Relaxed structures: HfTi4NbN6

In HfTi4NbN6, one Ti atom in 16 (site 1 of 4) was replaced by Mn, Sn or Bi. All runs used one cell of 48 atoms, in which the atoms and the lattice relaxed.

HfTi4NbN6 (P3m1), relaxed in PBEsol:
{"group": "P3m1", "cell": {"a": 3.029, "c": 14.892}, "sites": [["Hf", "1a", 0, 0, 0.0024], ["N", "1a", 0, 0, 0.2539], ["N", "1a", 0, 0, 0.7519], ["N", "1b", "1/3", "2/3", 0.0925], ["N", "1b", "1/3", "2/3", 0.5747], ["N", "1c", "2/3", "1/3", 0.4151], ["N", "1c", "2/3", "1/3", 0.9121], ["Nb", "1c", "2/3", "1/3", 0.6635], ["Ti", "1a", 0, 0, 0.4956], ["Ti", "1b", "1/3", "2/3", 0.3338], ["Ti", "1b", "1/3", "2/3", 0.8303], ["Ti", "1c", "2/3", "1/3", 0.1741]]}

Mn substituting for Ti (site 1 of 4) in HfTi4NbN6 (P3m1), 1 in 16, spin-polarized, relaxed in PBEsol:
{"group": "P3m1", "cell": {"a": 6.066, "c": 14.881}, "sites": [["Hf", "1c", "2/3", "1/3", 0.9993], ["Hf", "3d", 0.1663, 0.3326, 0.0033], ["Mn", "1a", 0, 0, 0.1783], ["N", "1a", 0, 0, 0.415], ["N", "1a", 0, 0, 0.9123], ["N", "1b", "1/3", "2/3", 0.0923], ["N", "1b", "1/3", "2/3", 0.5748], ["N", "1c", "2/3", "1/3", 0.2536], ["N", "1c", "2/3", "1/3", 0.7517], ["N", "3d", 0.0013, 0.5007, 0.9121], ["N", "3d", 0.1666, 0.3333, 0.7518], ["N", "3d", 0.1694, 0.3387, 0.2543], ["N", "3d", 0.334, 0.167, 0.5749], ["N", "3d", 0.3396, 0.1698, 0.0902], ["N", "3d", 0.5003, 0.0006, 0.4151], ["Nb", "1a", 0, 0, 0.6635], ["Nb", "3d", 0.0004, 0.5002, 0.6635], ["Ti", "1b", "1/3", "2/3", 0.3383], ["Ti", "1b", "1/3", "2/3", 0.8308], ["Ti", "1c", "2/3", "1/3", 0.4941], ["Ti", "3d", 0.0016, 0.5008, 0.1742], ["Ti", "3d", 0.1664, 0.3329, 0.4961], ["Ti", "3d", 0.3322, 0.1661, 0.3328], ["Ti", "3d", 0.3332, 0.1666, 0.8303]]}

Mn substituting for Ti (site 1 of 4) in HfTi4NbN6 (P3m1), 1 in 16, spin-polarized, relaxed in r2SCAN:
{"group": "P3m1", "cell": {"a": 6.11, "c": 15.003}, "sites": [["Hf", "1c", "2/3", "1/3", 0.9992], ["Hf", "3d", 0.1666, 0.3332, 0.0028], ["Mn", "1a", 0, 0, 0.1745], ["N", "1a", 0, 0, 0.4158], ["N", "1a", 0, 0, 0.9133], ["N", "1b", "1/3", "2/3", 0.0914], ["N", "1b", "1/3", "2/3", 0.5687], ["N", "1c", "2/3", "1/3", 0.2535], ["N", "1c", "2/3", "1/3", 0.748], ["N", "3d", 0.0006, 0.5003, 0.9128], ["N", "3d", 0.1656, 0.3312, 0.754], ["N", "3d", 0.1704, 0.3408, 0.2548], ["N", "3d", 0.3369, 0.1685, 0.5766], ["N", "3d", 0.3411, 0.1706, 0.0888], ["N", "3d", 0.5011, 0.0023, 0.4152], ["Nb", "1a", 0, 0, 0.6634], ["Nb", "3d", 0.0205, 0.5103, 0.6636], ["Ti", "1b", "1/3", "2/3", 0.3389], ["Ti", "1b", "1/3", "2/3", 0.8312], ["Ti", "1c", "2/3", "1/3", 0.4945], ["Ti", "3d", 0.0029, 0.5014, 0.1747], ["Ti", "3d", 0.1661, 0.3323, 0.4959], ["Ti", "3d", 0.3324, 0.1662, 0.3327], ["Ti", "3d", 0.3328, 0.1664, 0.8307]]}

Sn substituting for Ti (site 1 of 4) in HfTi4NbN6 (P3m1), 1 in 16, relaxed in PBEsol:
{"group": "P3m1", "cell": {"a": 6.089, "c": 14.949}, "sites": [["Hf", "1c", "2/3", "1/3", 0.9986], ["Hf", "3d", 0.1687, 0.3374, 0.9988], ["N", "1a", 0, 0, 0.4162], ["N", "1a", 0, 0, 0.9105], ["N", "1b", "1/3", "2/3", 0.0917], ["N", "1b", "1/3", "2/3", 0.576], ["N", "1c", "2/3", "1/3", 0.2541], ["N", "1c", "2/3", "1/3", 0.7511], ["N", "3d", 0.0019, 0.5009, 0.4172], ["N", "3d", 0.1668, 0.3337, 0.7512], ["N", "3d", 0.1682, 0.3364, 0.2554], ["N", "3d", 0.3329, 0.1665, 0.0903], ["N", "3d", 0.333, 0.1665, 0.5756], ["N", "3d", 0.5009, 0.0018, 0.9099], ["Nb", "1a", 0, 0, 0.6638], ["Nb", "3d", 0.0001, 0.5, 0.6638], ["Sn", "1a", 0, 0, 0.1758], ["Ti", "1b", "1/3", "2/3", 0.3384], ["Ti", "1b", "1/3", "2/3", 0.8308], ["Ti", "1c", "2/3", "1/3", 0.4953], ["Ti", "3d", 0.1673, 0.3346, 0.4964], ["Ti", "3d", 0.334, 0.167, 0.8287], ["Ti", "3d", 0.3459, 0.1729, 0.3383], ["Ti", "3d", 0.5009, 0.0017, 0.1738]]}

Bi substituting for Ti (site 1 of 4) in HfTi4NbN6 (P3m1), 1 in 16, relaxed in PBEsol:
{"group": "P3m1", "cell": {"a": 6.125, "c": 15.004}, "sites": [["Bi", "1a", 0, 0, 0.1791], ["Hf", "1c", "2/3", "1/3", 0.9928], ["Hf", "3d", 0.168, 0.336, 0.9977], ["N", "1a", 0, 0, 0.4171], ["N", "1a", 0, 0, 0.909], ["N", "1b", "1/3", "2/3", 0.0899], ["N", "1b", "1/3", "2/3", 0.5774], ["N", "1c", "2/3", "1/3", 0.2548], ["N", "1c", "2/3", "1/3", 0.7508], ["N", "3d", 0.0023, 0.5011, 0.908], ["N", "3d", 0.1669, 0.3338, 0.7503], ["N", "3d", 0.1796, 0.3591, 0.2607], ["N", "3d", 0.3326, 0.1663, 0.5768], ["N", "3d", 0.349, 0.1745, 0.0836], ["N", "3d", 0.5001, 0.0002, 0.4199], ["Nb", "1a", 0, 0, 0.6643], ["Nb", "3d", 0.5005, 0.001, 0.6641], ["Ti", "1b", "1/3", "2/3", 0.3424], ["Ti", "1b", "1/3", "2/3", 0.8283], ["Ti", "1c", "2/3", "1/3", 0.4968], ["Ti", "3d", 0.1669, 0.3337, 0.4978], ["Ti", "3d", 0.332, 0.166, 0.827], ["Ti", "3d", 0.3501, 0.175, 0.3403], ["Ti", "3d", 0.5023, 0.0047, 0.173]]}

Bi substituting for Ti (site 1 of 4) in HfTi4NbN6 (P3m1), 1 in 16, relaxed in r2SCAN:
{"group": "P3m1", "cell": {"a": 6.167, "c": 15.111}, "sites": [["Bi", "1a", 0, 0, 0.1803], ["Hf", "1c", "2/3", "1/3", 0.9922], ["Hf", "3d", 0.1673, 0.3346, 0.9982], ["N", "1a", 0, 0, 0.4165], ["N", "1a", 0, 0, 0.9092], ["N", "1b", "1/3", "2/3", 0.0884], ["N", "1b", "1/3", "2/3", 0.581], ["N", "1c", "2/3", "1/3", 0.2543], ["N", "1c", "2/3", "1/3", 0.7584], ["N", "3d", 0.0017, 0.5009, 0.4197], ["N", "3d", 0.0046, 0.5023, 0.9096], ["N", "3d", 0.1698, 0.3396, 0.7488], ["N", "3d", 0.1796, 0.3592, 0.2597], ["N", "3d", 0.3287, 0.1643, 0.5751], ["N", "3d", 0.3494, 0.1747, 0.083], ["Nb", "1a", 0, 0, 0.667], ["Nb", "3d", 0.5118, 0.0235, 0.6637], ["Ti", "1b", "1/3", "2/3", 0.3413], ["Ti", "1b", "1/3", "2/3", 0.8281], ["Ti", "1c", "2/3", "1/3", 0.4956], ["Ti", "3d", 0.1665, 0.3329, 0.4976], ["Ti", "3d", 0.3282, 0.1641, 0.8273], ["Ti", "3d", 0.3521, 0.176, 0.3406], ["Ti", "3d", 0.5028, 0.0056, 0.1726]]}
